Crystal record: AsSbSe2Te (R3m)

AsSbSe2Te was built from BiSbSe2Te (R3m; itself made from Sb2Se2Te by substitution) by replacing Bi by As.

How was it computed?
VASP relaxed the cell in PBE+D3(BJ), with PBE PAW potentials (As, Se, Sb, Te), a 450 eV cutoff, Gaussian smearing of 0.02 eV. That geometry also served for the hybrid HSE03 (VASP). A copy was also relaxed with the machine-learned potential SevenNet-0+D3(BJ).

Computing times, on virtual CPUs of a shared server
Method | k-points | One run
PBE+D3(BJ) (VASP) | 7×7×7 | 54 s on 1 CPU
r2SCAN+rVV10 (VASP) | 7×7×7 | 3.4 min on 1 CPU
HSE03 (VASP) | 4×4×4 | 4.3 min on 2 CPUs
SevenNet-0+D3(BJ) | n/a | under 1 s on 1 CPU
One run is the wall time to compute the 5-atom cell from scratch, at fixed geometry with those k-points, plus any analysis of its bands, orbitals and charges, which differs between methods.

Spin-orbit coupling is left out of the properties listed below, though the crystal holds Te.

Where are the atoms?
{"space_group": "R3m (No. 160, hexagonal axes)", "abc_angstrom": [3.988, 3.988, 27.987], "angles": [90, 90, 120], "sites": [["Se", "3a", 0, 0, 0.2063], ["Se", "3a", 0, 0, 0.7868], ["Sb", "3a", 0, 0, 0.5965], ["Te", "3a", 0, 0, 0.0056], ["As", "3a", 0, 0, 0.4048]]}

What does the calculation predict?
Property | PBE+D3(BJ) | HSE03 | SevenNet-0+D3(BJ)
Band gap (eV) | 0.28 | 0.46 | n/a
Formation energy (eV/atom) | −0.118 | n/a | −0.142
Volume per atom (Å³) | 25.69 | n/a | 25.81
Bulk modulus (GPa) | 44 | n/a | 47
Shear modulus (GPa) | 28 | n/a | 12

The PBE+D3(BJ) gap is so narrow that the bands may be crossed or inverted. With 9×9×9 k-points in place of 7×7×7, PBE+D3(BJ) gives a band gap of 0.21 eV.

What is known of its stability?
At 0 K, PBE+D3(BJ) finds no imaginary vibration at the zone centre.